Relaxed structures: HfTiGe2Si2

The amount of Sc in HfTiGe2Si2 was varied, by putting it in place of one Ti atom in cells of 36 and 24 atoms. In each cell the atoms and the lattice relaxed.

Sc substituting for Ti in HfTiGe2Si2 (F222), 16.7% Sc, relaxed in PBEsol (GPAW):
{"group": "C222", "cell": {"a": 8.882, "b": 15.006, "c": 8.56}, "sites": [["Ge", "4i", 0, 0, 0.3385], ["Ge", "4j", 0, 0.5, 0.1568], ["Ge", "8l", 0.0007, 0.1664, 0.8389], ["Ge", "8l", 0.0008, 0.3316, 0.6623], ["Hf", "4k", 0.25, 0.25, 0.249], ["Hf", "8l", 0.25, 0.4167, 0.7501], ["Sc", "2c", 0, 0.5, 0.5], ["Si", "4k", 0.25, 0.25, 0.5864], ["Si", "4k", 0.25, 0.25, 0.9121], ["Si", "8l", 0.2445, 0.0844, 0.4127], ["Si", "8l", 0.2492, 0.4165, 0.0862], ["Ti", "2a", 0, 0, 0], ["Ti", "4g", 0, 0.3328, 0], ["Ti", "4h", 0, 0.1672, 0.5]]}

Sc substituting for Ti in HfTiGe2Si2 (F222), 25% Sc, relaxed in PBEsol (GPAW):
{"group": "I222", "cell": {"a": 8.576, "b": 8.895, "c": 10.027}, "sites": [["Ge", "4e", 0.1568, 0.5, 0.5], ["Ge", "4f", 0.1617, 0.5, 0], ["Ge", "8k", 0.1622, 0.0001, 0.2537], ["Hf", "8k", 0.2488, 0.2494, 0.8745], ["Sc", "2a", 0, 0, 0], ["Si", "8k", 0.086, 0.2505, 0.6243], ["Si", "8k", 0.088, 0.2563, 0.127], ["Ti", "2c", 0, 0, 0.5], ["Ti", "4j", 0, 0.5, 0.251]]}
